Relaxed structures: NbWAl6

In NbWAl6, one Al atom in 24 (site 1 of 3) was replaced by Zn or Sn. All runs used one cell of 32 atoms, in which the atoms and the lattice relaxed.

Zn substituting for Al (site 1 of 3) in NbWAl6 (Cmmm), 1 in 24, relaxed in PBEsol (GPAW):
{"group": "Fmmm", "cell": {"a": 10.751, "b": 10.757, "c": 16.835}, "sites": [["Al", "4a", 0, 0, 0], ["Al", "8c", 0, 0.25, 0.25], ["Al", "8d", 0.25, 0, 0.25], ["Al", "8e", 0.25, 0.25, 0], ["Al", "32p", 0.1246, 0.125, 0.3762], ["Al", "32p", 0.125, 0.1253, 0.1253], ["Nb", "8g", 0.2472, 0, 0], ["Nb", "8i", 0, 0, 0.2508], ["W", "8f", 0.25, 0.25, 0.25], ["W", "8h", 0, 0.2467, 0], ["Zn", "4b", 0, 0, 0.5]]}

Sn substituting for Al (site 1 of 3) in NbWAl6 (Cmmm), 1 in 24, relaxed in PBEsol (GPAW):
{"group": "Fmmm", "cell": {"a": 10.822, "b": 10.848, "c": 16.912}, "sites": [["Al", "4a", 0, 0, 0], ["Al", "8c", 0, 0.25, 0.25], ["Al", "8d", 0.25, 0, 0.25], ["Al", "8e", 0.25, 0.25, 0], ["Al", "32p", 0.124, 0.1242, 0.1255], ["Al", "32p", 0.1274, 0.1278, 0.3738], ["Nb", "8g", 0.2424, 0, 0], ["Nb", "8i", 0, 0, 0.2516], ["Sn", "4b", 0, 0, 0.5], ["W", "8f", 0.25, 0.25, 0.25], ["W", "8h", 0, 0.2388, 0]]}

Sn substituting for Al (site 1 of 3) in NbWAl6 (Cmmm), 1 in 24, relaxed in r2SCAN (VASP):
{"group": "Fmmm", "cell": {"a": 10.826, "b": 10.851, "c": 16.895}, "sites": [["Al", "4a", 0, 0, 0], ["Al", "8c", 0, 0.25, 0.25], ["Al", "8d", 0.25, 0, 0.25], ["Al", "8e", 0.25, 0.25, 0], ["Al", "32p", 0.1239, 0.1243, 0.1255], ["Al", "32p", 0.1276, 0.128, 0.3736], ["Nb", "8g", 0.2422, 0, 0], ["Nb", "8i", 0, 0, 0.2516], ["Sn", "4b", 0, 0, 0.5], ["W", "8f", 0.25, 0.25, 0.25], ["W", "8h", 0, 0.2387, 0]]}
